Relaxed structures: Sr2CaAl7

In Sr2CaAl7, a fraction x of the Ca atoms was replaced by Cd. Every composition used one cell of 20 atoms with 2 of these sites, and the atoms and the lattice relaxed.

Sr2CaAl7 (P-4m2), relaxed in r2SCAN (VASP):
{"group": "P-4m2", "cell": {"a": 4.549, "c": 11.881}, "sites": [["Al", "1b", 0.5, 0.5, 0], ["Al", "1c", 0.5, 0.5, 0.5], ["Al", "1d", 0, 0, 0.5], ["Al", "2g", 0, 0.5, 0.1531], ["Al", "2g", 0, 0.5, 0.3741], ["Ca", "1a", 0, 0, 0], ["Sr", "2g", 0, 0.5, 0.7289]]}

Sr4CaCdAl14 (I-42m), relaxed in PBEsol (VASP):
{"group": "I-42m", "cell": {"a": 6.323, "c": 23.091}, "sites": [["Al", "4c", 0, 0.5, 0], ["Al", "4d", 0, 0.5, 0.25], ["Al", "4e", 0, 0, 0.2519], ["Al", "8i", 0.2376, 0.2376, 0.9281], ["Al", "8i", 0.2465, 0.2465, 0.8154], ["Ca", "2b", 0, 0, 0.5], ["Cd", "2a", 0, 0, 0], ["Sr", "8i", 0.2494, 0.2494, 0.6312]]}

Sr2CdAl7 (P-4m2), relaxed in r2SCAN (VASP):
{"group": "P-4m2", "cell": {"a": 4.446, "c": 11.402}, "sites": [["Al", "1b", 0.5, 0.5, 0], ["Al", "1c", 0.5, 0.5, 0.5], ["Al", "1d", 0, 0, 0.5], ["Al", "2g", 0, 0.5, 0.1379], ["Al", "2g", 0, 0.5, 0.3669], ["Cd", "1a", 0, 0, 0], ["Sr", "2g", 0, 0.5, 0.7464]]}
